Relaxed structures: LuNi

The outermost plane of Lu on both faces of a (010) film of LuNi was replaced by Sc, La or Dy. The film has 16 atoms in its cell. They relaxed, at the in-plane lattice that an earlier step gave it.

A (010) film of LuNi, about 8 Å thick, relaxed in PBEsol (VASP):
16
Lattice="5.2575 0 0 0 6.8115 0 0 0 19.0128" pbc="T T F"
Ni 3.336 0.256 6.641
Lu 0.684 1.249 6.559
Ni 4.551 3.662 6.641
Lu 1.944 4.655 6.559
Lu 3.324 2.183 8.526
Ni 0.718 3.157 8.463
Lu 4.563 5.589 8.526
Ni 1.91 6.563 8.463
Ni 3.347 0.249 10.549
Lu 0.695 1.223 10.487
Ni 4.539 3.654 10.549
Lu 1.934 4.628 10.487
Ni 0.707 3.15 12.372
Ni 1.922 6.556 12.372
Lu 3.313 2.157 12.453
Lu 4.573 5.563 12.453

A (010) film of LuNi, about 8 Å thick, relaxed in r2SCAN (our DFT code):
16
Lattice="5.2575 0 0 0 6.8115 0 0 0 19.0128" pbc="T T F"
Lu 0.683 1.251 6.507
Lu 1.946 4.657 6.507
Ni 3.323 0.249 6.611
Ni 4.563 3.655 6.611
Ni 0.717 3.164 8.444
Ni 1.911 6.57 8.444
Lu 3.325 2.179 8.513
Lu 4.561 5.585 8.513
Lu 0.696 1.226 10.499
Lu 1.932 4.632 10.499
Ni 3.346 0.242 10.569
Ni 4.54 3.647 10.569
Ni 0.695 3.156 12.402
Ni 1.934 6.562 12.402
Lu 3.311 2.154 12.506
Lu 4.575 5.56 12.506

A (010) film of LuNi, about 8 Å thick, with Sc for the outermost Lu, relaxed in PBEsol (VASP):
16
Lattice="5.2575 0 0 0 6.8115 0 0 0 18.8737" pbc="T T F"
Ni 3.379 0.272 6.587
Sc 0.683 1.262 6.644
Ni 4.507 3.677 6.587
Sc 1.946 4.667 6.644
Ni 0.719 3.16 8.373
Ni 1.91 6.566 8.373
Lu 3.322 2.188 8.458
Lu 4.564 5.594 8.458
Lu 0.693 1.217 10.416
Lu 1.935 4.623 10.416
Ni 3.348 0.246 10.501
Ni 4.538 3.651 10.501
Sc 3.312 2.144 12.23
Sc 4.574 5.55 12.23
Ni 0.75 3.134 12.287
Ni 1.878 6.54 12.287

A (010) film of LuNi, about 8 Å thick, with Sc for the outermost Lu, relaxed in r2SCAN (our DFT code):
16
Lattice="5.2575 0 0 0 6.8115 0 0 0 18.8737" pbc="T T F"
Ni 3.365 0.261 6.555
Sc 0.687 1.264 6.593
Ni 4.521 3.667 6.555
Sc 1.942 4.669 6.593
Lu 3.325 2.184 8.444
Ni 0.719 3.165 8.355
Lu 4.561 5.59 8.444
Ni 1.909 6.57 8.355
Lu 0.697 1.222 10.43
Lu 1.932 4.628 10.43
Ni 3.348 0.241 10.519
Ni 4.538 3.647 10.519
Sc 3.316 2.142 12.281
Ni 0.736 3.144 12.319
Sc 4.57 5.548 12.281
Ni 1.893 6.55 12.319

A (010) film of LuNi, about 8 Å thick, with La for the outermost Lu, relaxed in PBEsol (VASP):
16
Lattice="5.2575 0 0 0 6.8115 0 0 0 18.8737" pbc="T T F"
La 0.603 1.294 6.157
La 2.026 4.7 6.157
Ni 3.312 0.312 6.531
Ni 4.574 3.718 6.531
Ni 0.724 3.16 8.376
Ni 1.905 6.566 8.376
Lu 3.319 2.2 8.473
Lu 4.567 5.605 8.473
Lu 0.69 1.206 10.401
Lu 1.938 4.612 10.401
Ni 3.353 0.245 10.498
Ni 4.534 3.651 10.498
Ni 0.684 3.094 12.343
Ni 1.945 6.499 12.343
La 3.231 2.112 12.716
La 4.655 5.517 12.716

A (010) film of LuNi, about 8 Å thick, with La for the outermost Lu, relaxed in r2SCAN (our DFT code):
16
Lattice="5.2575 0 0 0 6.8115 0 0 0 18.8737" pbc="T T F"
La 0.448 1.243 6.006
La 2.18 4.649 6.006
Ni 3.175 0.338 6.486
Ni 4.711 3.743 6.486
Ni 0.708 3.153 8.385
Ni 1.921 6.559 8.385
Lu 3.296 2.195 8.46
Lu 4.591 5.601 8.46
Lu 0.667 1.211 10.414
Lu 1.962 4.616 10.414
Ni 3.336 0.253 10.489
Ni 4.55 3.658 10.489
Ni 0.546 3.068 12.387
Ni 2.082 6.474 12.387
La 3.077 2.162 12.868
La 4.809 5.568 12.868
